Relaxed structures: InGa5AlSb7

One point defect at a time was put into InGa5AlSb7: Sb-on-Ga antisite (site 4 of 5); Sb vacancy (site 4 of 7). The perfect cell has 28 atoms. Its lattice was held, and the atoms relaxed.

A neutral Sb-on-Ga antisite (site 4 of 5) in InGa5AlSb7 (Cm), 28-atom cell, relaxed in r2SCAN:
28
Lattice="1.2269 -4.385 -6.0726 -1.2269 -4.385 6.0726 -15.657 2.1925 -0.0028" pbc="T T T"
Al -14.28 -2.195 -6.018
Ga -10.17 -2.195 -5.214
Sb -0.925 -4.388 -4.75
Sb -12.537 -2.191 -4.04
Sb -8.252 -2.207 -3.418
Ga -1.486 -2.181 -3.431
Ga -12.946 -4.389 -2.601
Ga -13.003 0.003 -2.616
Sb -3.952 -2.381 -2.507
In -8.614 -4.391 -1.736
Sb -15.349 -4.403 -1.465
Sb 0.272 -2.178 -1.465
Ga -4.236 -4.39 -0.818
Sb -11.19 -4.392 -0.624
Sb -11.273 0.01 -0.639
Al -15.649 -2.195 0.012
Sb -6.895 0.006 0.229
Sb -6.642 -4.387 0.27
Ga -11.464 -2.188 0.828
Sb -2.428 -4.39 1.125
Ga -7.032 -6.583 1.701
Ga -7.063 -2.184 1.686
Sb -13.856 -2.194 1.988
Sb -9.53 -2.18 2.629
Ga -2.696 -2.211 2.644
Sb -5.183 -1.991 3.539
In -9.989 -4.383 4.237
Sb -5.42 -4.374 5.228

A neutral Sb-on-Ga antisite (site 4 of 5) in InGa5AlSb7 (Cm), 28-atom cell, relaxed in PBEsol:
28
Lattice="1.2215 -4.3724 -6.0463 -1.2215 -4.3724 6.0463 -15.5885 2.1862 -0.003" pbc="T T T"
Ga -10.164 -2.201 -5.223
Sb -1.039 -4.377 -4.848
Ga -5.794 -2.213 -4.34
Sb -12.534 -2.192 -4.062
Sb -8.248 -2.228 -3.415
Ga -1.483 -2.202 -3.425
Ga -12.894 -4.363 -2.596
Sb -3.94 -6.242 -2.472
Sb -3.933 -2.52 -2.494
In -8.593 -4.371 -1.696
Sb -15.29 -4.354 -1.469
Sb 0.295 -2.204 -1.482
Ga -4.241 -4.367 -0.658
Sb -11.165 0 -0.653
Sb -11.162 -4.367 -0.609
Al -15.569 -2.18 0.038
Sb -6.74 0 0.226
Sb -6.658 -4.365 0.338
Ga -11.403 -2.168 0.828
Sb -2.393 -4.365 1.199
Ga -7.021 -2.152 1.716
Sb -13.776 -2.177 1.997
Ga -2.707 -2.168 2.637
Sb -9.481 -2.146 2.637
Ga -14.127 -4.379 3.425
In -9.856 -4.377 4.215
Sb -5.365 -4.389 5.045
Al -16.715 -2.193 6.028

A neutral Sb vacancy (site 4 of 7) in InGa5AlSb7 (Cm), 28-atom cell, relaxed in r2SCAN:
27
Lattice="1.2269 -4.385 -6.0726 -1.2269 -4.385 6.0726 -15.657 2.1925 -0.0028" pbc="T T T"
Al -14.442 -2.195 -5.997
Ga -10.142 -2.193 -5.118
Sb -1.245 -4.378 -4.907
Ga -5.849 -2.193 -4.252
Sb -12.595 -2.191 -4.048
Ga -1.569 -2.195 -3.389
Sb -8.295 -2.19 -3.204
Ga -12.92 -4.353 -2.519
Ga -12.918 -0.032 -2.512
Sb -4.008 -2.191 -2.308
In -8.506 -4.951 -2.183
Sb 0.279 -6.582 -1.451
Sb 0.281 -2.188 -1.455
Ga -4.307 -4.355 -0.775
Ga -4.311 -0.03 -0.77
Sb -11.016 -4.463 -0.645
Sb -11.011 0.077 -0.642
Al -0.015 -4.382 0.065
Sb -6.79 -4.462 0.209
Sb -6.796 0.077 0.208
Ga -11.641 -2.193 0.549
Sb -2.471 -4.391 1.17
Ga -6.672 -2.192 1.552
Sb -13.832 -2.194 2.058
Ga -2.782 -2.189 2.666
Sb -5.236 -2.193 3.795
In -9.735 -3.821 3.893

A neutral Sb vacancy (site 4 of 7) in InGa5AlSb7 (Cm), 28-atom cell, relaxed in PBEsol:
27
Lattice="1.2215 -4.3724 -6.0463 -1.2215 -4.3724 6.0463 -15.5885 2.1862 -0.003" pbc="T T T"
Al -14.38 -2.189 -5.968
Ga -10.075 -2.187 -5.093
Sb -1.253 -4.366 -4.886
Ga -5.843 -2.186 -4.239
Sb -12.526 -2.184 -4.031
Ga -1.562 -2.189 -3.372
Sb -8.266 -2.179 -3.152
Ga -12.848 -4.336 -2.498
Ga -12.841 -0.036 -2.49
Sb -4 -2.183 -2.304
In -8.456 -4.968 -2.235
Sb 0.279 -6.562 -1.446
Sb 0.29 -2.182 -1.447
Ga -4.306 -4.338 -0.769
Ga -4.317 -0.033 -0.765
Sb -10.925 -4.455 -0.646
Sb -10.921 0.08 -0.64
Al -15.585 -2.183 0.073
Sb -6.799 -4.454 0.187
Sb -6.806 0.08 0.191
Ga -11.506 -2.187 0.595
Sb -2.463 -4.378 1.165
Ga -6.742 -2.186 1.56
Sb -13.736 -2.188 2.062
Ga -2.791 -2.183 2.656
In -9.683 -3.786 3.831
Sb -5.247 -2.187 3.775
